Orthorhombic In2CuSb from first principles

This crystal was derived from In2AuSb (Amm2) by replacing Au by Cu.

PBEsol: plane-wave DFT (VASP), gave the structure
HSE06: hybrid DFT (VASP), at the PBEsol geometry
PET-OMat-S: machine-learned potential, relaxed for itself
HSE12s: hybrid DFT (VASP), at the PBEsol geometry

Computing times, on virtual CPUs of a shared Intel Xeon server
Method | k-points | One run
PBEsol (VASP) | 9×8×8 | not given
r2SCAN (GPAW) | 9×8×8 | 4.7 min on 8 CPUs
OFR2 (VASP) | 9×8×8 | not given
HSE06 (VASP) | 8×6×6 | not given
HSE12s (VASP) | 8×6×6 | not given
PET-OMat-S | n/a | under 1 s on 1 CPU
One run is the wall time to compute the 4-atom cell from scratch, at fixed geometry with those k-points, plus any analysis of its bands, orbitals and charges, which differs between methods. HSE06 (VASP) takes its exact exchange from every second k-point along each axis.

The cell's proportions changed by 31% as it relaxed. In a related crystal, the density of states at E_F still moved on a denser k-mesh. The Fermi velocity is from interpolated bands, which at times puts it 10 to 20% too low. HSE06 tends to make a metal's bands too wide and its moments too large, so a GGA is often nearer to measurement. HSE12s tends to make a metal's bands too wide and its moments too large, so a GGA is often nearer to measurement. HSE12s is a refit of the screened hybrid HSE06, with more exact exchange of half the range. The density of states is a broadened average over interpolated bands, and can be 20% or more from the value at the Fermi level itself.

Orthorhombic, Amm2 (No. 38), with a = 4.215 Å, b = 4.979 Å, c = 9.534 Å
In 2a (0, 0, 0.554), 2b (1/2, 0, 0.160)
Sb 2b (1/2, 0, 0.827)
Cu 2a (0, 0, 0.980)

Formation energy (eV/atom): PBEsol gives 0.075, PET-OMat-S gives 0.043
Volume per atom (Å³): PBEsol gives 25.01, PET-OMat-S gives 26.52
Bulk modulus (GPa): PET-OMat-S gives 46
Density of states at E_F (states/eV per atom): PBEsol gives 0.33, HSE06 gives 0.25, HSE12s gives 0.26
Mean Fermi velocity (10⁵ m/s): PBEsol gives 7.0, HSE06 gives 8.0, HSE12s gives 7.8

It has no band gap in PBEsol. It has none in HSE06 or HSE12s either.

At 0 K, PET-OMat-S finds a vibration that is very soft or unstable. In PBEsol it is unstable against its elements.